Crystal record: Zr2WS2Se4 (P3m1)

This crystal was modelled from Sn2PtS2Se4 (P3m1; itself made from SnSe2 by substitution) by replacing Sn by Zr, then replacing Pt by W.

Method
The geometry is from r2SCAN+rVV10 (our DFT code, 500 eV cutoff) under symmetry constraints. Values from rVV10 (our DFT code) follow a separate relaxation.

Computing times, on virtual CPUs of a shared AMD EPYC server
Method | k-points | One run
r2SCAN+rVV10 (our DFT code) | 11×11×2 | 1.7 min on 1 CPU
rVV10 (our DFT code) | 11×11×2 | 68 s on 1 CPU
revTPSS (VASP) | 11×11×2 | not given
TASK (VASP) | 11×11×2 | not given
HISS (our DFT code) | 6×6×1 | 82 s on 2 CPUs
HSE06 (our DFT code) | 6×6×1 | 72 s on 2 CPUs
One run is the wall time to compute the 9-atom cell from scratch, at fixed geometry with those k-points, plus any analysis of its bands, orbitals and charges, which differs between methods.

A machine-learned potential finds that this structure, once disturbed, distorts and gains at least 54 meV per atom. The formation energy's elemental references include the S8 molecule. The density of states is a broadened average over interpolated bands, and can be 20% or more from the value at the Fermi level itself.

Structure
data_Zr2WS2Se4
_symmetry_space_group_name_H-M 'P3m1'
_symmetry_Int_Tables_number 156
_cell_length_a 3.614
_cell_length_b 3.614
_cell_length_c 18.185
_cell_angle_alpha 90
_cell_angle_beta 90
_cell_angle_gamma 120
loop_
_atom_site_label
_atom_site_fract_x
_atom_site_fract_y
_atom_site_fract_z
S1 0.3333 0.6667 0.4227
S2 0.3333 0.6667 0.7437
Se1 0.6667 0.3333 0.2512
Se2 0.3333 0.6667 0.0845
Se3 0.6667 0.3333 0.586
Se4 0.6667 0.3333 0.9035
Zr1 0 0 0.9941
Zr2 0 0 0.3428
W1 0 0 0.6715

Properties
Property | Method and value
Formation energy (eV/atom) | r2SCAN+rVV10 gives −1.182, rVV10 gives −1.011
Volume per atom (Å³) | r2SCAN+rVV10 gives 22.85, rVV10 gives 23.33
Bulk modulus (GPa) | rVV10 gives 39
Density of states at E_F (states/eV per atom) | r2SCAN+rVV10 gives 0.23, rVV10 gives 0.29

It has no band gap in r2SCAN+rVV10, and the states at the Fermi level are mainly W d and Zr d. Local-orbital LDA in the program SIESTA disagrees on the volume per atom, giving 21.12 Å³.

Stability
At 0 K, r2SCAN+rVV10 finds no imaginary vibration at the zone centre.